Relaxed structures: HfPt4Se9Te

Biaxial strain was applied to HfPt4Se9Te in the (0001) plane. Positive strain is tensile. Indices refer to the conventional cell of the ordered crystal (P3m1). The atoms and the rest of the lattice relaxed, so that the only stress is the imposed one.

HfPt4Se9Te (P3m1), relaxed in r2SCAN+rVV10+SOC:
{"group": "P3m1", "cell": {"a": 3.745, "c": 27.732}, "sites": [["Hf", "1a", 0, 0, 0.5922], ["Pt", "1a", 0, 0, 0.0069], ["Pt", "1a", 0, 0, 0.1949], ["Pt", "1a", 0, 0, 0.3836], ["Pt", "1a", 0, 0, 0.8182], ["Se", "1b", "1/3", "2/3", 0.0534], ["Se", "1b", "1/3", "2/3", 0.2415], ["Se", "1b", "1/3", "2/3", 0.4304], ["Se", "1b", "1/3", "2/3", 0.8646], ["Se", "1c", "2/3", "1/3", 0.1484], ["Se", "1c", "2/3", "1/3", 0.3373], ["Se", "1c", "2/3", "1/3", 0.5372], ["Se", "1c", "2/3", "1/3", 0.7714], ["Se", "1c", "2/3", "1/3", 0.9603], ["Te", "1b", "1/3", "2/3", 0.6598]]}

HfPt4Se9Te (P3m1), relaxed in HSE06+D3(BJ):
{"group": "P3m1", "cell": {"a": 3.72, "c": 25.581}, "sites": [["Hf", "1a", 0, 0, 0.5937], ["Pt", "1a", 0, 0, 0.0072], ["Pt", "1a", 0, 0, 0.1937], ["Pt", "1a", 0, 0, 0.3806], ["Pt", "1a", 0, 0, 0.8204], ["Se", "1b", "1/3", "2/3", 0.0565], ["Se", "1b", "1/3", "2/3", 0.2431], ["Se", "1b", "1/3", "2/3", 0.4304], ["Se", "1b", "1/3", "2/3", 0.8696], ["Se", "1c", "2/3", "1/3", 0.1444], ["Se", "1c", "2/3", "1/3", 0.3316], ["Se", "1c", "2/3", "1/3", 0.5337], ["Se", "1c", "2/3", "1/3", 0.7708], ["Se", "1c", "2/3", "1/3", 0.9578], ["Te", "1b", "1/3", "2/3", 0.6665]]}

HfPt4Se9Te (P3m1), +0.8% biaxial strain in the (0001) plane, relaxed in r2SCAN+D3(BJ):
{"group": "P3m1", "cell": {"a": 3.776, "c": 27.174}, "sites": [["Hf", "1a", 0, 0, 0.5923], ["Pt", "1a", 0, 0, 0.0074], ["Pt", "1a", 0, 0, 0.1942], ["Pt", "1a", 0, 0, 0.3818], ["Pt", "1a", 0, 0, 0.8199], ["Se", "1b", "1/3", "2/3", 0.0542], ["Se", "1b", "1/3", "2/3", 0.241], ["Se", "1b", "1/3", "2/3", 0.4288], ["Se", "1b", "1/3", "2/3", 0.8665], ["Se", "1c", "2/3", "1/3", 0.1474], ["Se", "1c", "2/3", "1/3", 0.3353], ["Se", "1c", "2/3", "1/3", 0.5368], ["Se", "1c", "2/3", "1/3", 0.7729], ["Se", "1c", "2/3", "1/3", 0.9606], ["Te", "1b", "1/3", "2/3", 0.6608]]}

HfPt4Se9Te (P3m1), +0.8% biaxial strain in the (0001) plane, relaxed in rVV10:
{"group": "P3m1", "cell": {"a": 3.861, "c": 27.069}, "sites": [["Hf", "1a", 0, 0, 0.5925], ["Pt", "1a", 0, 0, 0.0069], ["Pt", "1a", 0, 0, 0.1945], ["Pt", "1a", 0, 0, 0.3827], ["Pt", "1a", 0, 0, 0.8188], ["Se", "1b", "1/3", "2/3", 0.0549], ["Se", "1b", "1/3", "2/3", 0.2425], ["Se", "1b", "1/3", "2/3", 0.4308], ["Se", "1b", "1/3", "2/3", 0.8667], ["Se", "1c", "2/3", "1/3", 0.1465], ["Se", "1c", "2/3", "1/3", 0.335], ["Se", "1c", "2/3", "1/3", 0.5363], ["Se", "1c", "2/3", "1/3", 0.7708], ["Se", "1c", "2/3", "1/3", 0.9589], ["Te", "1b", "1/3", "2/3", 0.662]]}

HfPt4Se9Te (P3m1), +0.8% biaxial strain in the (0001) plane, relaxed in r2SCAN+rVV10+SOC:
{"group": "P3m1", "cell": {"a": 3.775, "c": 27.349}, "sites": [["Hf", "1a", 0, 0, 0.5923], ["Pt", "1a", 0, 0, 0.0073], ["Pt", "1a", 0, 0, 0.1945], ["Pt", "1a", 0, 0, 0.3824], ["Pt", "1a", 0, 0, 0.8193], ["Se", "1b", "1/3", "2/3", 0.0539], ["Se", "1b", "1/3", "2/3", 0.2411], ["Se", "1b", "1/3", "2/3", 0.4292], ["Se", "1b", "1/3", "2/3", 0.8658], ["Se", "1c", "2/3", "1/3", 0.1478], ["Se", "1c", "2/3", "1/3", 0.336], ["Se", "1c", "2/3", "1/3", 0.537], ["Se", "1c", "2/3", "1/3", 0.7725], ["Se", "1c", "2/3", "1/3", 0.9606], ["Te", "1b", "1/3", "2/3", 0.6604]]}

HfPt4Se9Te (P3m1), +0.8% biaxial strain in the (0001) plane, relaxed in HSE06+D3(BJ):
{"group": "P3m1", "cell": {"a": 3.75, "c": 25.318}, "sites": [["Hf", "1a", 0, 0, 0.5939], ["Pt", "1a", 0, 0, 0.0072], ["Pt", "1a", 0, 0, 0.1935], ["Pt", "1a", 0, 0, 0.3801], ["Pt", "1a", 0, 0, 0.8208], ["Se", "1b", "1/3", "2/3", 0.0565], ["Se", "1b", "1/3", "2/3", 0.2428], ["Se", "1b", "1/3", "2/3", 0.4297], ["Se", "1b", "1/3", "2/3", 0.8699], ["Se", "1c", "2/3", "1/3", 0.1443], ["Se", "1c", "2/3", "1/3", 0.3312], ["Se", "1c", "2/3", "1/3", 0.5338], ["Se", "1c", "2/3", "1/3", 0.7713], ["Se", "1c", "2/3", "1/3", 0.958], ["Te", "1b", "1/3", "2/3", 0.6668]]}

HfPt4Se9Te (P3m1), +1.6% biaxial strain in the (0001) plane, relaxed in r2SCAN+D3(BJ):
{"group": "P3m1", "cell": {"a": 3.805, "c": 26.825}, "sites": [["Hf", "1a", 0, 0, 0.5925], ["Pt", "1a", 0, 0, 0.0076], ["Pt", "1a", 0, 0, 0.1938], ["Pt", "1a", 0, 0, 0.3808], ["Pt", "1a", 0, 0, 0.8207], ["Se", "1b", "1/3", "2/3", 0.0544], ["Se", "1b", "1/3", "2/3", 0.2407], ["Se", "1b", "1/3", "2/3", 0.4279], ["Se", "1b", "1/3", "2/3", 0.8674], ["Se", "1c", "2/3", "1/3", 0.147], ["Se", "1c", "2/3", "1/3", 0.3343], ["Se", "1c", "2/3", "1/3", 0.5368], ["Se", "1c", "2/3", "1/3", 0.7737], ["Se", "1c", "2/3", "1/3", 0.9608], ["Te", "1b", "1/3", "2/3", 0.6614]]}

HfPt4Se9Te (P3m1), +1.6% biaxial strain in the (0001) plane, relaxed in rVV10:
{"group": "P3m1", "cell": {"a": 3.891, "c": 26.781}, "sites": [["Hf", "1a", 0, 0, 0.5927], ["Pt", "1a", 0, 0, 0.007], ["Pt", "1a", 0, 0, 0.1943], ["Pt", "1a", 0, 0, 0.3822], ["Pt", "1a", 0, 0, 0.8192], ["Se", "1b", "1/3", "2/3", 0.0549], ["Se", "1b", "1/3", "2/3", 0.2423], ["Se", "1b", "1/3", "2/3", 0.4303], ["Se", "1b", "1/3", "2/3", 0.867], ["Se", "1c", "2/3", "1/3", 0.1464], ["Se", "1c", "2/3", "1/3", 0.3346], ["Se", "1c", "2/3", "1/3", 0.5365], ["Se", "1c", "2/3", "1/3", 0.7712], ["Se", "1c", "2/3", "1/3", 0.9591], ["Te", "1b", "1/3", "2/3", 0.6624]]}

HfPt4Se9Te (P3m1), +1.6% biaxial strain in the (0001) plane, relaxed in r2SCAN+rVV10+SOC:
{"group": "P3m1", "cell": {"a": 3.805, "c": 26.991}, "sites": [["Hf", "1a", 0, 0, 0.5924], ["Pt", "1a", 0, 0, 0.0075], ["Pt", "1a", 0, 0, 0.194], ["Pt", "1a", 0, 0, 0.3812], ["Pt", "1a", 0, 0, 0.8204], ["Se", "1b", "1/3", "2/3", 0.0542], ["Se", "1b", "1/3", "2/3", 0.2407], ["Se", "1b", "1/3", "2/3", 0.4282], ["Se", "1b", "1/3", "2/3", 0.8669], ["Se", "1c", "2/3", "1/3", 0.1473], ["Se", "1c", "2/3", "1/3", 0.3348], ["Se", "1c", "2/3", "1/3", 0.5369], ["Se", "1c", "2/3", "1/3", 0.7735], ["Se", "1c", "2/3", "1/3", 0.9608], ["Te", "1b", "1/3", "2/3", 0.661]]}

HfPt4Se9Te (P3m1), +1.6% biaxial strain in the (0001) plane, relaxed in HSE06+D3(BJ):
{"group": "P3m1", "cell": {"a": 3.78, "c": 25.088}, "sites": [["Hf", "1a", 0, 0, 0.5939], ["Pt", "1a", 0, 0, 0.0074], ["Pt", "1a", 0, 0, 0.1933], ["Pt", "1a", 0, 0, 0.3796], ["Pt", "1a", 0, 0, 0.8213], ["Se", "1b", "1/3", "2/3", 0.0565], ["Se", "1b", "1/3", "2/3", 0.2424], ["Se", "1b", "1/3", "2/3", 0.429], ["Se", "1b", "1/3", "2/3", 0.8703], ["Se", "1c", "2/3", "1/3", 0.1443], ["Se", "1c", "2/3", "1/3", 0.3308], ["Se", "1c", "2/3", "1/3", 0.5338], ["Se", "1c", "2/3", "1/3", 0.772], ["Se", "1c", "2/3", "1/3", 0.9584], ["Te", "1b", "1/3", "2/3", 0.667]]}

HfPt4Se9Te (P3m1), +2.4% biaxial strain in the (0001) plane, relaxed in r2SCAN+D3(BJ):
{"group": "P3m1", "cell": {"a": 3.835, "c": 26.506}, "sites": [["Hf", "1a", 0, 0, 0.5928], ["Pt", "1a", 0, 0, 0.0078], ["Pt", "1a", 0, 0, 0.1935], ["Pt", "1a", 0, 0, 0.38], ["Pt", "1a", 0, 0, 0.8214], ["Se", "1b", "1/3", "2/3", 0.0546], ["Se", "1b", "1/3", "2/3", 0.2403], ["Se", "1b", "1/3", "2/3", 0.4271], ["Se", "1b", "1/3", "2/3", 0.868], ["Se", "1c", "2/3", "1/3", 0.1467], ["Se", "1c", "2/3", "1/3", 0.3335], ["Se", "1c", "2/3", "1/3", 0.5369], ["Se", "1c", "2/3", "1/3", 0.7744], ["Se", "1c", "2/3", "1/3", 0.961], ["Te", "1b", "1/3", "2/3", 0.662]]}

HfPt4Se9Te (P3m1), +2.4% biaxial strain in the (0001) plane, relaxed in rVV10:
{"group": "P3m1", "cell": {"a": 3.922, "c": 26.508}, "sites": [["Hf", "1a", 0, 0, 0.5928], ["Pt", "1a", 0, 0, 0.007], ["Pt", "1a", 0, 0, 0.1942], ["Pt", "1a", 0, 0, 0.3818], ["Pt", "1a", 0, 0, 0.8195], ["Se", "1b", "1/3", "2/3", 0.0549], ["Se", "1b", "1/3", "2/3", 0.242], ["Se", "1b", "1/3", "2/3", 0.4297], ["Se", "1b", "1/3", "2/3", 0.8673], ["Se", "1c", "2/3", "1/3", 0.1463], ["Se", "1c", "2/3", "1/3", 0.3342], ["Se", "1c", "2/3", "1/3", 0.5366], ["Se", "1c", "2/3", "1/3", 0.7717], ["Se", "1c", "2/3", "1/3", 0.9592], ["Te", "1b", "1/3", "2/3", 0.6627]]}

HfPt4Se9Te (P3m1), +2.4% biaxial strain in the (0001) plane, relaxed in r2SCAN+rVV10+SOC:
{"group": "P3m1", "cell": {"a": 3.835, "c": 26.67}, "sites": [["Hf", "1a", 0, 0, 0.5925], ["Pt", "1a", 0, 0, 0.0078], ["Pt", "1a", 0, 0, 0.1937], ["Pt", "1a", 0, 0, 0.3803], ["Pt", "1a", 0, 0, 0.8213], ["Se", "1b", "1/3", "2/3", 0.0544], ["Se", "1b", "1/3", "2/3", 0.2404], ["Se", "1b", "1/3", "2/3", 0.4272], ["Se", "1b", "1/3", "2/3", 0.8678], ["Se", "1c", "2/3", "1/3", 0.147], ["Se", "1c", "2/3", "1/3", 0.3339], ["Se", "1c", "2/3", "1/3", 0.5369], ["Se", "1c", "2/3", "1/3", 0.7744], ["Se", "1c", "2/3", "1/3", 0.9611], ["Te", "1b", "1/3", "2/3", 0.6615]]}

HfPt4Se9Te (P3m1), +2.4% biaxial strain in the (0001) plane, relaxed in HSE06+D3(BJ):
{"group": "P3m1", "cell": {"a": 3.81, "c": 24.862}, "sites": [["Hf", "1a", 0, 0, 0.5938], ["Pt", "1a", 0, 0, 0.0075], ["Pt", "1a", 0, 0, 0.1932], ["Pt", "1a", 0, 0, 0.3791], ["Pt", "1a", 0, 0, 0.8217], ["Se", "1b", "1/3", "2/3", 0.0564], ["Se", "1b", "1/3", "2/3", 0.2421], ["Se", "1b", "1/3", "2/3", 0.4283], ["Se", "1b", "1/3", "2/3", 0.8706], ["Se", "1c", "2/3", "1/3", 0.1443], ["Se", "1c", "2/3", "1/3", 0.3304], ["Se", "1c", "2/3", "1/3", 0.5339], ["Se", "1c", "2/3", "1/3", 0.7727], ["Se", "1c", "2/3", "1/3", 0.9587], ["Te", "1b", "1/3", "2/3", 0.6673]]}

HfPt4Se9Te (P3m1), +2.4% biaxial strain in the (0001) plane, other dimensions held, relaxed in r2SCAN+D3(BJ):
{"group": "P3m1", "cell": {"a": 3.835, "c": 27.565}, "sites": [["Hf", "1a", 0, 0, 0.5924], ["Pt", "1a", 0, 0, 0.008], ["Pt", "1a", 0, 0, 0.1935], ["Pt", "1a", 0, 0, 0.3798], ["Pt", "1a", 0, 0, 0.8218], ["Se", "1b", "1/3", "2/3", 0.0533], ["Se", "1b", "1/3", "2/3", 0.2387], ["Se", "1b", "1/3", "2/3", 0.4253], ["Se", "1b", "1/3", "2/3", 0.8668], ["Se", "1c", "2/3", "1/3", 0.1483], ["Se", "1c", "2/3", "1/3", 0.3348], ["Se", "1c", "2/3", "1/3", 0.5386], ["Se", "1c", "2/3", "1/3", 0.7766], ["Se", "1c", "2/3", "1/3", 0.9628], ["Te", "1b", "1/3", "2/3", 0.6592]]}

HfPt4Se9Te (P3m1), +2.4% biaxial strain in the (0001) plane, other dimensions held, relaxed in rVV10:
{"group": "P3m1", "cell": {"a": 3.922, "c": 27.365}, "sites": [["Hf", "1a", 0, 0, 0.5927], ["Pt", "1a", 0, 0, 0.0076], ["Pt", "1a", 0, 0, 0.1937], ["Pt", "1a", 0, 0, 0.3807], ["Pt", "1a", 0, 0, 0.8207], ["Se", "1b", "1/3", "2/3", 0.0542], ["Se", "1b", "1/3", "2/3", 0.2403], ["Se", "1b", "1/3", "2/3", 0.4274], ["Se", "1b", "1/3", "2/3", 0.8672], ["Se", "1c", "2/3", "1/3", 0.1471], ["Se", "1c", "2/3", "1/3", 0.3343], ["Se", "1c", "2/3", "1/3", 0.5381], ["Se", "1c", "2/3", "1/3", 0.7741], ["Se", "1c", "2/3", "1/3", 0.9609], ["Te", "1b", "1/3", "2/3", 0.6608]]}

HfPt4Se9Te (P3m1), +2.4% biaxial strain in the (0001) plane, other dimensions held, relaxed in r2SCAN+rVV10+SOC:
{"group": "P3m1", "cell": {"a": 3.835, "c": 27.752}, "sites": [["Hf", "1a", 0, 0, 0.5921], ["Pt", "1a", 0, 0, 0.008], ["Pt", "1a", 0, 0, 0.1937], ["Pt", "1a", 0, 0, 0.3803], ["Pt", "1a", 0, 0, 0.8215], ["Se", "1b", "1/3", "2/3", 0.0531], ["Se", "1b", "1/3", "2/3", 0.2388], ["Se", "1b", "1/3", "2/3", 0.4256], ["Se", "1b", "1/3", "2/3", 0.8664], ["Se", "1c", "2/3", "1/3", 0.1486], ["Se", "1c", "2/3", "1/3", 0.3355], ["Se", "1c", "2/3", "1/3", 0.5386], ["Se", "1c", "2/3", "1/3", 0.7762], ["Se", "1c", "2/3", "1/3", 0.9629], ["Te", "1b", "1/3", "2/3", 0.6587]]}

HfPt4Se9Te (P3m1), +2.4% biaxial strain in the (0001) plane, other dimensions held, relaxed in HSE06+D3(BJ):
{"group": "P3m1", "cell": {"a": 3.81, "c": 25.571}, "sites": [["Hf", "1a", 0, 0, 0.5942], ["Pt", "1a", 0, 0, 0.008], ["Pt", "1a", 0, 0, 0.1928], ["Pt", "1a", 0, 0, 0.3779], ["Pt", "1a", 0, 0, 0.8227], ["Se", "1b", "1/3", "2/3", 0.0557], ["Se", "1b", "1/3", "2/3", 0.2408], ["Se", "1b", "1/3", "2/3", 0.4262], ["Se", "1b", "1/3", "2/3", 0.8705], ["Se", "1c", "2/3", "1/3", 0.1447], ["Se", "1c", "2/3", "1/3", 0.3303], ["Se", "1c", "2/3", "1/3", 0.5355], ["Se", "1c", "2/3", "1/3", 0.7747], ["Se", "1c", "2/3", "1/3", 0.9601], ["Te", "1b", "1/3", "2/3", 0.6659]]}
